Relaxed structures: TaV5Rh2

One point defect at a time was put into TaV5Rh2: Rh-on-V antisite (site 1 of 2); Ta-on-Rh antisite. The perfect cell has 32 atoms. Its lattice was held, and the atoms relaxed.

TaV5Rh2 (P-4m2), relaxed in r2SCAN+SOC:
{"group": "P-4m2", "cell": {"a": 4.798, "c": 4.87}, "sites": [["Rh", "2g", 0, 0.5, 0.7454], ["Ta", "1a", 0, 0, 0], ["V", "1d", 0, 0, 0.5], ["V", "4k", 0.2511, 0.5, 0.2535]]}

A neutral Rh-on-V antisite (site 1 of 2) in TaV5Rh2 (P-4m2), 32-atom cell, relaxed in r2SCAN:
{"group": "I-4m2", "cell": {"a": 9.6, "c": 9.736}, "sites": [["Rh", "2b", 0, 0, 0.5], ["Rh", "8i", 0, 0.2494, 0.1242], ["Rh", "8i", 0, 0.2532, 0.6271], ["Ta", "2c", 0, 0.5, 0.25], ["Ta", "2d", 0, 0.5, 0.75], ["Ta", "4e", 0, 0, 0.2487], ["V", "2a", 0, 0, 0], ["V", "4f", 0, 0.5, 0.0006], ["V", "16j", 0.1262, 0.2489, 0.8789], ["V", "16j", 0.1268, 0.2493, 0.3779]]}

A neutral Rh-on-V antisite (site 1 of 2) in TaV5Rh2 (P-4m2), 32-atom cell, relaxed in PBEsol:
{"group": "I-4m2", "cell": {"a": 9.541, "c": 9.682}, "sites": [["Rh", "2b", 0, 0, 0.5], ["Rh", "8i", 0, 0.2495, 0.1238], ["Rh", "8i", 0, 0.2532, 0.6268], ["Ta", "2c", 0, 0.5, 0.25], ["Ta", "2d", 0, 0.5, 0.75], ["Ta", "4e", 0, 0, 0.2484], ["V", "2a", 0, 0, 0], ["V", "4f", 0, 0.5, 0.0005], ["V", "16j", 0.1261, 0.249, 0.879], ["V", "16j", 0.1267, 0.2491, 0.3777]]}

A neutral Rh-on-V antisite (site 1 of 2) in TaV5Rh2 (P-4m2), 32-atom cell, relaxed in r2SCAN+SOC:
{"group": "I-4m2", "cell": {"a": 9.597, "c": 9.739}, "sites": [["Rh", "2b", 0, 0, 0.5], ["Rh", "8i", 0, 0.2494, 0.1241], ["Rh", "8i", 0, 0.2532, 0.6271], ["Ta", "2c", 0, 0.5, 0.25], ["Ta", "2d", 0, 0.5, 0.75], ["Ta", "4e", 0, 0, 0.2488], ["V", "2a", 0, 0, 0], ["V", "4f", 0, 0.5, 0.0007], ["V", "16j", 0.1261, 0.2489, 0.8789], ["V", "16j", 0.1268, 0.2493, 0.3779]]}

A neutral Ta-on-Rh antisite in TaV5Rh2 (P-4m2), 32-atom cell, relaxed in r2SCAN:
{"group": "Imm2", "cell": {"a": 9.6, "b": 9.6, "c": 9.736}, "sites": [["Rh", "2a", 0, 0, 0.3781], ["Rh", "2b", 0, 0.5, 0.3778], ["Rh", "2b", 0, 0.5, 0.8767], ["Rh", "8e", 0.2498, 0.2498, 0.1222], ["Ta", "2a", 0, 0, 0.8793], ["Ta", "4c", 0.2465, 0.5, 0.2466], ["Ta", "4c", 0.2496, 0.5, 0.7502], ["V", "4c", 0.2477, 0.5, 0.5007], ["V", "4c", 0.2492, 0.5, 0.9975], ["V", "4d", 0, 0.1271, 0.6245], ["V", "4d", 0, 0.1288, 0.1267], ["V", "4d", 0, 0.3756, 0.6229], ["V", "4d", 0, 0.3758, 0.1233], ["V", "8e", 0.1223, 0.2491, 0.377], ["V", "8e", 0.127, 0.2511, 0.8765]]}

A neutral Ta-on-Rh antisite in TaV5Rh2 (P-4m2), 32-atom cell, relaxed in PBEsol:
{"group": "Imm2", "cell": {"a": 9.541, "b": 9.541, "c": 9.682}, "sites": [["Rh", "2a", 0, 0, 0.3782], ["Rh", "2b", 0, 0.5, 0.3782], ["Rh", "2b", 0, 0.5, 0.8769], ["Rh", "8e", 0.2499, 0.2498, 0.1221], ["Ta", "2a", 0, 0, 0.8793], ["Ta", "4c", 0.2463, 0.5, 0.2469], ["Ta", "4c", 0.2496, 0.5, 0.75], ["V", "4c", 0.2474, 0.5, 0.5004], ["V", "4c", 0.2492, 0.5, 0.9979], ["V", "4d", 0, 0.1269, 0.6239], ["V", "4d", 0, 0.1284, 0.1272], ["V", "4d", 0, 0.3753, 0.6228], ["V", "4d", 0, 0.3755, 0.1235], ["V", "8e", 0.1226, 0.2491, 0.3769], ["V", "8e", 0.1265, 0.2514, 0.8765]]}

A neutral Ta-on-Rh antisite in TaV5Rh2 (P-4m2), 32-atom cell, relaxed in r2SCAN+SOC:
{"group": "Imm2", "cell": {"a": 9.597, "b": 9.597, "c": 9.739}, "sites": [["Rh", "2a", 0, 0, 0.3781], ["Rh", "2b", 0, 0.5, 0.3778], ["Rh", "2b", 0, 0.5, 0.8767], ["Rh", "8e", 0.2498, 0.2498, 0.1223], ["Ta", "2a", 0, 0, 0.8794], ["Ta", "4c", 0.2465, 0.5, 0.2466], ["Ta", "4c", 0.2496, 0.5, 0.7502], ["V", "4c", 0.2477, 0.5, 0.5007], ["V", "4c", 0.2492, 0.5, 0.9975], ["V", "4d", 0, 0.127, 0.6246], ["V", "4d", 0, 0.1287, 0.1267], ["V", "4d", 0, 0.3756, 0.6229], ["V", "4d", 0, 0.3757, 0.1233], ["V", "8e", 0.1223, 0.2491, 0.377], ["V", "8e", 0.127, 0.251, 0.8765]]}
